Relaxed structures: Mo2SiGe

The outermost plane of Mo on both faces of a (100) film of Mo2SiGe was replaced by V, Nb or W. The film has 16 atoms in its cell. They relaxed, at the in-plane lattice that an earlier step gave it.

A (100) film of Mo2SiGe, about 10 Å thick, relaxed in PBE:
16
Lattice="4.9423 0 0 0 4.9348 0 0 0 21.466" pbc="T T F"
Ge 4.169 0.788 6.431
Mo 1.687 1.709 6.772
Si 2.189 4.073 7.512
Mo 4.563 3.214 7.586
Mo 0.733 0.674 8.821
Si 3.111 1.745 9.013
Ge 0.545 3.25 9.996
Mo 3.067 4.286 10.086
Mo 2.069 1.819 11.38
Ge 4.592 0.783 11.47
Si 2.025 4.212 12.453
Mo 4.403 3.141 12.645
Mo 0.574 0.746 13.88
Si 2.948 1.605 13.954
Mo 3.45 4.176 14.694
Ge 0.968 3.256 15.035

A (100) film of Mo2SiGe, about 10 Å thick, with V for the outermost Mo, relaxed in PBE:
16
Lattice="4.9423 0 0 0 4.9348 0 0 0 21.6043" pbc="T T F"
Ge 4.14 0.748 6.599
V 1.635 1.713 6.897
Mo 4.546 3.189 7.621
Si 2.152 4.065 7.594
Mo 0.737 0.698 8.907
Si 3.096 1.77 9.108
Ge 0.546 3.258 10.044
Mo 3.08 4.298 10.145
Mo 2.057 1.831 11.459
Ge 4.591 0.791 11.56
Si 2.041 4.237 12.496
Mo 4.4 3.165 12.698
Mo 0.591 0.722 13.983
Si 2.985 1.598 14.011
V 3.501 4.18 14.707
Ge 0.996 3.215 15.005

A (100) film of Mo2SiGe, about 10 Å thick, with Nb for the outermost Mo, relaxed in PBE:
16
Lattice="4.9423 0 0 0 4.9348 0 0 0 21.6043" pbc="T T F"
Ge 4.172 0.676 6.535
Nb 1.688 1.76 6.701
Mo 4.564 3.179 7.638
Si 2.194 4.12 7.619
Mo 0.72 0.695 8.896
Si 3.091 1.753 9.097
Ge 0.55 3.265 10.064
Mo 3.078 4.291 10.14
Ge 4.586 0.798 11.54
Mo 2.059 1.823 11.464
Si 2.046 4.221 12.507
Mo 4.417 3.162 12.709
Mo 0.572 0.711 13.966
Si 2.943 1.653 13.985
Nb 3.449 4.228 14.903
Ge 0.964 3.143 15.07

A (100) film of Mo2SiGe, about 10 Å thick, with W for the outermost Mo, relaxed in PBE:
16
Lattice="4.9423 0 0 0 4.9348 0 0 0 21.6043" pbc="T T F"
Ge 4.194 0.791 6.408
W 1.699 1.721 6.851
Mo 4.562 3.199 7.614
Si 2.202 4.081 7.598
Mo 0.731 0.681 8.881
Si 3.128 1.736 9.087
Ge 0.543 3.252 10.047
Mo 3.078 4.279 10.17
Mo 2.059 1.812 11.434
Ge 4.594 0.785 11.557
Si 2.008 4.203 12.517
Mo 4.405 3.149 12.724
Mo 0.575 0.731 13.991
Si 2.935 1.613 14.006
W 3.438 4.188 14.753
Ge 0.943 3.258 15.196
